Computed properties of Sn4ZrSTe9 (Cm)

This crystal was built from Hf4ZrSTe9 (Cm; itself made from HfTe2 by substitution) by replacing Hf by Sn.

Method
We optimised the atoms and lattice with plane-wave r2SCAN+rVV10, keeping the symmetry. For comparison we relaxed it with rVV10.

Computing times, on virtual CPUs of a shared AMD EPYC server
Method | k-points | One run
r2SCAN+rVV10 | 7×3×7 | 3.7 min on 2 CPUs
rVV10 | 7×3×7 | 2.5 min on 2 CPUs
r2SCAN | 7×3×7 | 3.4 min on 2 CPUs
One run is the wall time to compute the 15-atom cell from scratch, at fixed geometry with those k-points, plus any analysis of its bands, orbitals and charges, which differs between methods.

The cell's proportions changed by 25% as it relaxed. The formation energy's elemental references include the S8 molecule. The density of states is a broadened average over interpolated bands, and can be 20% or more from the value at the Fermi level itself.

Structure
Monoclinic, Cm (No. 8), with a = 26.019 Å, b = 4.072 Å, c = 9.252 Å, β = 107.3°
S 2a (0.8299, 0, 0.140)
Zr 2a (0.7962, 0, 0.357)
Te 2a (0.9911, 0, 0.328), 2a (0.6104, 0, 0.480), 2a (0.3767, 0, 0.508), 2a (0.0097, 0, 0.704), 2a (0.7847, 0, 0.673), 2a (0.4124, 0, 0.924), 2a (0.1859, 0, 0.885), 2a (0.5876, 0, 0.106), 2a (0.2124, 0, 0.273)
Sn 2a (0.9999, 0, 0.015), 2a (0.4047, 0, 0.231), 2a (0.1994, 0, 0.582), 2a (0.5989, 0, 0.793)

Properties
Property | Method and value
Formation energy (eV/atom) | r2SCAN+rVV10 gives −0.352, rVV10 gives −0.283
Volume per atom (Å³) | r2SCAN+rVV10 gives 31.20, rVV10 gives 32.50
Density of states within 0.4 eV of E_F (states/eV per atom) | r2SCAN+rVV10 gives 0.42, rVV10 gives 0.58

It has no band gap in r2SCAN+rVV10, and the states at the Fermi level are mainly Te p.